Relaxed structures: In3GaN4

Biaxial strain was applied to In3GaN4 in the (001) plane. Positive strain is tensile. Indices refer to the conventional cell of the ordered crystal (Pm). On the hexagonal axes of the simpler crystal in which Ga and In aren't told apart, (001) is of the type {10-10}. The atoms and the rest of the lattice relaxed, so that the only stress is the imposed one.

In3GaN4 (Pm), -1.5% biaxial strain in the (001) plane, relaxed in PBE (VASP):
{"group": "Pm", "cell": {"a": 5.573, "b": 3.431, "c": 6.139, "beta": 90.08}, "sites": [["Ga", "1b", 0.5007, 0.5, 0.1644], ["In", "1a", 0.0029, 0, 0.3284], ["In", "1a", 0.5038, 0, 0.6645], ["In", "1b", 0.003, 0.5, 0.8421], ["N", "1a", 0.1162, 0, 0.6617], ["N", "1a", 0.6093, 0, 0.3149], ["N", "1b", 0.1499, 0.5, 0.1658], ["N", "1b", 0.6142, 0.5, 0.8583]]}

In3GaN4 (Pm), -0.75% biaxial strain in the (001) plane, relaxed in PBE (VASP):
{"group": "Pm", "cell": {"a": 5.616, "b": 3.458, "c": 6.102, "beta": 90.08}, "sites": [["Ga", "1b", 0.5003, 0.5, 0.1645], ["In", "1a", 0.0024, 0, 0.3277], ["In", "1a", 0.5027, 0, 0.6651], ["In", "1b", 0.0021, 0.5, 0.8414], ["N", "1a", 0.1169, 0, 0.6632], ["N", "1a", 0.6101, 0, 0.314], ["N", "1b", 0.1507, 0.5, 0.1671], ["N", "1b", 0.6149, 0.5, 0.857]]}

In3GaN4 (Pm), +0.75% biaxial strain in the (001) plane, relaxed in PBE (VASP):
{"group": "Pm", "cell": {"a": 5.701, "b": 3.51, "c": 6.029, "beta": 90.05}, "sites": [["Ga", "1b", 0.4994, 0.5, 0.1647], ["In", "1a", 0.0017, 0, 0.3265], ["In", "1a", 0.5006, 0, 0.6665], ["In", "1b", 0.0004, 0.5, 0.8399], ["N", "1a", 0.1181, 0, 0.6662], ["N", "1a", 0.6116, 0, 0.3122], ["N", "1b", 0.152, 0.5, 0.1697], ["N", "1b", 0.6161, 0.5, 0.8543]]}

In3GaN4 (Pm), +1.5% biaxial strain in the (001) plane, relaxed in PBE (VASP):
{"group": "Pm", "cell": {"a": 5.743, "b": 3.536, "c": 5.994, "beta": 90.02}, "sites": [["Ga", "1b", 0.4991, 0.5, 0.1647], ["In", "1a", 0.0014, 0, 0.326], ["In", "1a", 0.4996, 0, 0.6671], ["In", "1b", 0.9996, 0.5, 0.8392], ["N", "1a", 0.1187, 0, 0.6677], ["N", "1a", 0.6123, 0, 0.3114], ["N", "1b", 0.1526, 0.5, 0.1709], ["N", "1b", 0.6166, 0.5, 0.853]]}

In3GaN4 (Pm), +1.5% biaxial strain in the (001) plane, other dimensions held, relaxed in PBE (VASP):
{"group": "Pm", "cell": {"a": 5.743, "b": 3.536, "c": 6.065, "beta": 90.07}, "sites": [["Ga", "1b", 0.4992, 0.5, 0.1643], ["In", "1a", 0.0022, 0, 0.3266], ["In", "1a", 0.5003, 0, 0.6668], ["In", "1b", 0.0003, 0.5, 0.8396], ["N", "1a", 0.1181, 0, 0.6665], ["N", "1a", 0.6119, 0, 0.3125], ["N", "1b", 0.1518, 0.5, 0.1695], ["N", "1b", 0.6162, 0.5, 0.8541]]}
